Relaxed structures: TaNbN2

A uniaxial stress strained TaNbN2 along [11-20]. Positive strain is tensile. The atoms and the rest of the lattice relaxed, so that the only stress is the imposed one.

TaNbN2 (P-6m2), +1.5% uniaxial strain along [11-20], relaxed in PBEsol:
{"group": "Amm2", "cell": {"a": 11.438, "b": 2.973, "c": 5.049}, "sites": [["N", "2a", 0, 0, 0.6663], ["N", "2b", 0.5, 0, 0.6663], ["N", "4c", 0.2508, 0, 0.6662], ["Nb", "4c", 0.1248, 0, 0.0005], ["Ta", "4c", 0.3748, 0, 0.0003]]}

TaNbN2 (P-6m2), +3% uniaxial strain along [11-20], relaxed in PBEsol:
{"group": "Amm2", "cell": {"a": 11.414, "b": 3.017, "c": 5.027}, "sites": [["N", "2a", 0, 0, 0.6656], ["N", "2b", 0.5, 0, 0.6661], ["N", "4c", 0.2508, 0, 0.6658], ["Nb", "4c", 0.1247, 0, 0.0009], ["Ta", "4c", 0.3747, 0, 0.0007]]}

TaNbN2 (P-6m2), +4.5% uniaxial strain along [11-20], relaxed in PBEsol:
{"group": "Amm2", "cell": {"a": 11.392, "b": 3.061, "c": 5.005}, "sites": [["N", "2a", 0, 0, 0.6652], ["N", "2b", 0.5, 0, 0.6658], ["N", "4c", 0.2508, 0, 0.6655], ["Nb", "4c", 0.1247, 0, 0.0013], ["Ta", "4c", 0.3747, 0, 0.001]]}

TaNbN2 (P-6m2), +4.5% uniaxial strain along [11-20], other dimensions held, relaxed in PBEsol:
{"group": "Amm2", "cell": {"a": 11.46, "b": 3.061, "c": 5.074}, "sites": [["N", "2a", 0, 0, 0.6658], ["N", "2b", 0.5, 0, 0.6663], ["N", "4c", 0.2509, 0, 0.666], ["Nb", "4c", 0.1248, 0, 0.0007], ["Ta", "4c", 0.3747, 0, 0.0006]]}
